Relaxed structures: Sc2ZrGaN

One point defect at a time was put into Sc2ZrGaN: Ga vacancy; N interstitial; Sc interstitial. The perfect cell has 40 atoms. Its lattice was held, and the atoms relaxed.

A neutral Ga vacancy in Sc2ZrGaN (P4/mmm), 40-atom cell, relaxed in r2SCAN:
{"group": "I4/mmm", "cell": {"a": 12.315, "c": 8.893}, "sites": [["Ga", "2b", 0, 0, 0.5], ["Ga", "4c", 0, 0.5, 0], ["Ga", "8h", 0.2485, 0.2485, 0], ["N", "16n", 0, 0.249, 0.2487], ["Sc", "16k", 0.1245, 0.3755, 0.25], ["Sc", "16m", 0.1268, 0.1268, 0.2535], ["Zr", "8i", 0, 0.2525, 0], ["Zr", "8j", 0, 0.2518, 0.5]]}

A neutral Ga vacancy in Sc2ZrGaN (P4/mmm), 40-atom cell, relaxed in PBEsol:
{"group": "I4/mmm", "cell": {"a": 12.218, "c": 8.825}, "sites": [["Ga", "2b", 0, 0, 0.5], ["Ga", "4c", 0, 0.5, 0], ["Ga", "8h", 0.2487, 0.2487, 0], ["N", "16n", 0, 0.249, 0.249], ["Sc", "16k", 0.1245, 0.3755, 0.25], ["Sc", "16m", 0.1271, 0.1271, 0.2525], ["Zr", "8i", 0, 0.2532, 0], ["Zr", "8j", 0, 0.251, 0.5]]}

A neutral N interstitial in Sc2ZrGaN (P4/mmm), 40-atom cell, relaxed in r2SCAN:
{"group": "Fmm2", "cell": {"a": 8.893, "b": 17.416, "c": 17.416}, "sites": [["Ga", "4a", 0, 0, 0.006], ["Ga", "4a", 0, 0, 0.2468], ["Ga", "4a", 0, 0, 0.496], ["Ga", "4a", 0, 0, 0.7357], ["Ga", "8c", 0, 0.2497, 0.9967], ["Ga", "8c", 0, 0.2498, 0.2467], ["N", "4a", 0, 0, 0.8819], ["N", "16e", 0.2488, 0.1252, 0.3718], ["N", "16e", 0.2497, 0.1251, 0.1217], ["Sc", "8b", 0.25, 0.25, 0.1236], ["Sc", "8b", 0.25, 0.25, 0.3699], ["Sc", "8d", 0.2381, 0, 0.874], ["Sc", "8d", 0.2492, 0, 0.1195], ["Sc", "16e", 0.2443, 0.1287, 0.4973], ["Sc", "16e", 0.2499, 0.1238, 0.7464], ["Zr", "8c", 0, 0.1229, 0.8736], ["Zr", "8c", 0, 0.123, 0.371], ["Zr", "8c", 0, 0.1245, 0.1221], ["Zr", "8c", 0, 0.1251, 0.6202]]}

A neutral N interstitial in Sc2ZrGaN (P4/mmm), 40-atom cell, relaxed in PBEsol:
{"group": "Fmm2", "cell": {"a": 8.825, "b": 17.278, "c": 17.278}, "sites": [["Ga", "4a", 0, 0, 0.0126], ["Ga", "4a", 0, 0, 0.2535], ["Ga", "4a", 0, 0, 0.5029], ["Ga", "4a", 0, 0, 0.7443], ["Ga", "8c", 0, 0.2499, 0.5032], ["Ga", "8c", 0, 0.25, 0.7531], ["N", "4a", 0, 0, 0.8747], ["N", "16e", 0.2486, 0.1254, 0.3781], ["N", "16e", 0.25, 0.1251, 0.6281], ["Sc", "8b", 0.25, 0.25, 0.1275], ["Sc", "8b", 0.25, 0.25, 0.3787], ["Sc", "8d", 0.239, 0, 0.8774], ["Sc", "8d", 0.2496, 0, 0.6288], ["Sc", "16e", 0.2462, 0.127, 0.2527], ["Sc", "16e", 0.248, 0.1255, 0.5035], ["Zr", "8c", 0, 0.1232, 0.8775], ["Zr", "8c", 0, 0.1233, 0.3783], ["Zr", "8c", 0, 0.1248, 0.6278], ["Zr", "8c", 0, 0.1249, 0.1288]]}

A neutral Sc interstitial in Sc2ZrGaN (P4/mmm), 40-atom cell, relaxed in r2SCAN:
41
Lattice="0 0 8.8929 8.7081 0 -4.4465 0 8.7081 -4.4465" pbc="T T T"
Ga 6.598 2.208 -4.446
Ga 6.597 6.505 -4.446
Sc 4.354 2.132 -2.628
Sc 4.354 6.585 -2.648
Sc 6.538 0.009 -2.214
N 0 4.36 -2.223
Sc 2.196 4.364 -2.151
Sc 6.513 4.363 -2.152
Sc 0 6.535 -2.223
N 4.354 8.702 -2.216
N 4.354 4.367 -2.021
Zr 4.355 0.276 0
Ga 1.94 2.041 0
Ga 6.766 2.042 0
Sc 4.352 3.168 0
Zr 0.023 4.355 0
Zr 8.685 4.356 0
Zr 4.357 5.468 0
Ga 1.93 6.655 0
Ga 6.78 6.656 0
Zr 4.353 8.387 0
N 4.354 4.367 2.021
N 0 0.002 2.223
Sc 2.17 0.01 2.212
Sc 6.538 0.009 2.214
Sc 0 2.182 2.223
N 0 4.36 2.223
Sc 2.196 4.364 2.151
Sc 6.513 4.363 2.152
Sc 0 6.535 2.223
N 4.354 8.702 2.216
Sc 4.354 2.132 2.628
Sc 4.354 6.585 2.648
Zr 0.014 0.007 4.446
Zr 8.694 0.007 4.446
Ga 2.11 2.208 4.446
Zr 4.353 4.329 4.446
Ga 2.111 6.505 4.446
N 0 0.002 6.67
Sc 2.17 0.01 6.68
Sc 0 2.182 6.669

A neutral Sc interstitial in Sc2ZrGaN (P4/mmm), 40-atom cell, relaxed in PBEsol:
41
Lattice="0 0 8.8251 8.6392 0 -4.4126 0 8.6392 -4.4126" pbc="T T T"
Ga 6.546 2.185 -4.413
Ga 6.546 6.46 -4.413
Sc 4.32 2.119 -2.598
Sc 4.319 6.528 -2.61
Sc 6.485 0.009 -2.196
Sc 8.638 2.165 -2.206
N 0 4.327 -2.206
Sc 0.001 6.485 -2.206
N 4.32 8.634 -2.2
Sc 2.174 4.329 -2.122
Sc 6.465 4.328 -2.123
N 4.32 4.33 -2.014
Zr 4.321 0.247 0
Ga 1.919 2.027 0
Ga 6.717 2.028 0
Sc 4.316 3.131 0
Zr 0.003 4.32 0
Zr 8.636 4.322 0
Zr 4.324 5.415 0
Ga 1.917 6.601 0
Ga 6.725 6.603 0
Zr 4.319 8.349 0
N 4.32 4.33 2.014
Sc 2.174 4.329 2.122
Sc 6.465 4.328 2.123
N 0 0.003 2.206
Sc 2.155 0.011 2.195
Sc 6.485 0.009 2.196
Sc 8.638 2.165 2.206
N 0 4.327 2.206
Sc 0.001 6.485 2.206
N 4.32 8.634 2.2
Sc 4.32 2.119 2.598
Sc 4.319 6.528 2.61
Zr 0.016 0.007 4.413
Zr 8.623 0.007 4.413
Ga 2.094 2.185 4.413
Zr 4.318 4.303 4.413
Ga 2.092 6.46 4.413
N 0 0.003 6.619
Sc 2.155 0.011 6.63
